Computed properties of WVPd4 (P4/mmm)

WVPd4 was modelled from WMoPd4 (P4/mmm) by replacing Mo by V.

The geometry is from PBEsol (420 eV cutoff) under symmetry constraints. Values from the machine-learned potential PET-OMAD-S follow a separate relaxation.

Computing times, on virtual CPUs of a shared AMD EPYC server
Method | k-points | One run
PBEsol | 14×14×3 | 23 s on 1 CPU
r2SCAN | 14×14×3 | 46 s on 1 CPU
HSE06 | 11×11×3 | 41 s on 4 CPUs
HISS | 11×11×3 | 56 s on 4 CPUs
PET-OMAD-S | n/a | under 1 s on 1 CPU
One run is the wall time to compute the 6-atom cell from scratch, at fixed geometry with those k-points, plus any analysis of its bands, orbitals and charges, which differs between methods.

The plasma energy is the unscreened one, from the bands' slopes on the Fermi surface, which was sampled on a fine grid of its own, and not on the k-mesh. It is not the plasmon's energy, which is shifted by transitions between bands. Among metals that have been measured, Drude fits to optical data mostly come within 10% of such values for simple and noble metals. They are up to about 40% lower for transition metals and their compounds, and lower still for strongly correlated ones. The mean over directions is a root mean square. Spin-orbit coupling can matter with W: in tests on metals with 5d elements, it lowered the plasma energy by 5% typically and 17% at most. The resistivity is only the part that phonons cause in a perfect, ordered crystal, by the Boltzmann equation with harmonic phonons and no thermal expansion. In tests, half of 74 compounds measured 1.1 to 2 times r2SCAN's value, or 1.2 to 2.1 times PBEsol's, in part from their defects. A quarter measured more, carbides often several times as much, and a few about a third less than was computed. Spin-orbit coupling is left out, and can matter with W: in tests with Ta, W, Re, Ir and Pt, leaving it out put the resistivity 4 to 36% low. The mean over directions is the inverse of the mean conductivity, and is near a polycrystal's value.

The crystal is tetragonal (P4/mmm). Its primitive cell in JSON:
{"lattice_angstrom": [[2.7254, 0.0, 0.0], [0.0, 2.7254, 0.0], [0.0, 0.0, 11.5888]], "species": ["V", "Pd", "Pd", "Pd", "Pd", "W"], "fractional": [[0.5, 0.5, 0.5], [0.0, 0.0, 0.3452], [0.0, 0.0, 0.6548], [0.5, 0.5, 0.1665], [0.5, 0.5, 0.8335], [0.0, 0.0, 0.0]]}

Formation energy (eV/atom): PBEsol gives −0.180, PET-OMAD-S gives −0.176
Volume per atom (Å³): PBEsol gives 14.35, PET-OMAD-S gives 14.39
Resistivity from phonons at 300 K (mean over directions), in μΩ cm: PBEsol gives 12.7
Drude plasma energy (mean over directions), in eV: PBEsol gives 6.00

It has no band gap in PBEsol, and the states at the Fermi level are mainly V d and Pd d. It has none in HSE06 or HISS either.

At 0 K, PBEsol finds no imaginary vibration in a supercell of 300 atoms.